Computed properties of Ag4OS (P-43m)

Ag4OS was derived from Cu4OS (P-43m; itself made from Cu2O by substitution) by replacing Cu by Ag.

PBEsol: plane-wave DFT (our DFT code), gave the structure
MACE-MPA-0: machine-learned potential, relaxed for itself
rSCAN: meta-GGA DFT (GPAW), at the PBEsol geometry
revPBE: all-electron DFT (FLEUR), at the PBEsol geometry

Computing times, on virtual CPUs of a shared Intel Xeon (Granite Rapids) server
Method | k-points | One run
PBEsol (our DFT code) | 4×4×4 | 13 s on 1 CPU
revPBE (FLEUR) | 4×4×4 | not given
rSCAN (GPAW) | 4×4×4 | not given
MACE-MPA-0 | n/a | under 1 s on 1 CPU
One run is the wall time to compute the 6-atom cell from scratch, at fixed geometry with those k-points, plus any analysis of its bands, orbitals and charges, which differs between methods.

The formation energy's elemental references include the S8 molecule.

The crystal is cubic, P-43m (No. 215), with a = 5.002 Å. Its sites are O 1b (1/2, 1/2, 1/2); S 1a (0, 0, 0); Ag 4e (0.263, 0.263, 0.737).

Property | Method and value
Band gap (eV) | PBEsol gives 0.80, rSCAN gives 1.14, revPBE gives 0.90
Formation energy (eV/atom) | PBEsol gives −0.021, MACE-MPA-0 gives −0.162
Volume per atom (Å³) | PBEsol gives 20.85, MACE-MPA-0 gives 22.55
Bulk modulus (GPa) | MACE-MPA-0 gives 54
Harmonic-mean electron mass (m_e) | PBEsol gives 0.391, rSCAN gives 0.402, revPBE gives 0.399
Harmonic-mean hole mass (m_e) | PBEsol gives 0.42, rSCAN gives 0.47, revPBE gives 0.46
Highest TO phonon at Γ (cm⁻¹) | PBEsol gives 514, MACE-MPA-0 gives 465

In PBEsol the gap is direct.

At 0 K, PBEsol finds almost no stiffness against one strain.